Relaxed structures: YCo4B

In YCo4B, one Y atom in 6 (20-fold site) was replaced by Ca, La or Hf. All runs used one cell of 36 atoms, in which the atoms and the lattice relaxed.

YCo4B (P6/mmm), spin-polarized, relaxed in PBEsol (VASP):
{"group": "P6/mmm", "cell": {"a": 4.925, "c": 6.749}, "sites": [["B", "2d", "1/3", "2/3", 0.5], ["Co", "2c", "1/3", "2/3", 0], ["Co", "6i", 0, 0.5, 0.2863], ["Y", "1a", 0, 0, 0], ["Y", "1b", 0, 0, 0.5]]}

Ca substituting for Y (20-fold site) in YCo4B (P6/mmm), 1 in 6, spin-polarized, relaxed in PBEsol (VASP):
{"group": "R-3m", "cell": {"a": 8.558, "c": 20.183}, "sites": [["B", "18g", 0, 0.3332, 0.5], ["Ca", "3a", 0, 0, 0], ["Co", "18f", 0, 0.3335, 0], ["Co", "18h", 0.0006, 0.5003, 0.9044], ["Co", "18h", 0.0021, 0.5011, 0.2378], ["Co", "18h", 0.0028, 0.5014, 0.429], ["Y", "3b", 0, 0, 0.5], ["Y", "6c", 0, 0, 0.165], ["Y", "6c", 0, 0, 0.3329]]}

La substituting for Y (20-fold site) in YCo4B (P6/mmm), 1 in 6, spin-polarized, relaxed in PBEsol (VASP):
{"group": "R-3m", "cell": {"a": 8.56, "c": 20.269}, "sites": [["B", "18g", 0, 0.3342, 0.5], ["Co", "18f", 0, 0.3415, 0], ["Co", "18h", 0.0004, 0.5002, 0.9036], ["Co", "18h", 0.003, 0.5015, 0.2376], ["Co", "18h", 0.0035, 0.5017, 0.4289], ["La", "3a", 0, 0, 0], ["Y", "3b", 0, 0, 0.5], ["Y", "6c", 0, 0, 0.1661], ["Y", "6c", 0, 0, 0.3333]]}

Hf substituting for Y (20-fold site) in YCo4B (P6/mmm), 1 in 6, spin-polarized, relaxed in PBEsol (VASP):
{"group": "R-3m", "cell": {"a": 8.46, "c": 20.323}, "sites": [["B", "18g", 0, 0.3303, 0.5], ["Co", "18f", 0, 0.3148, 0], ["Co", "18h", 0.0011, 0.5006, 0.0926], ["Co", "18h", 0.002, 0.501, 0.7619], ["Co", "18h", 0.0031, 0.5016, 0.5701], ["Hf", "3a", 0, 0, 0], ["Y", "3b", 0, 0, 0.5], ["Y", "6c", 0, 0, 0.1677], ["Y", "6c", 0, 0, 0.3333]]}
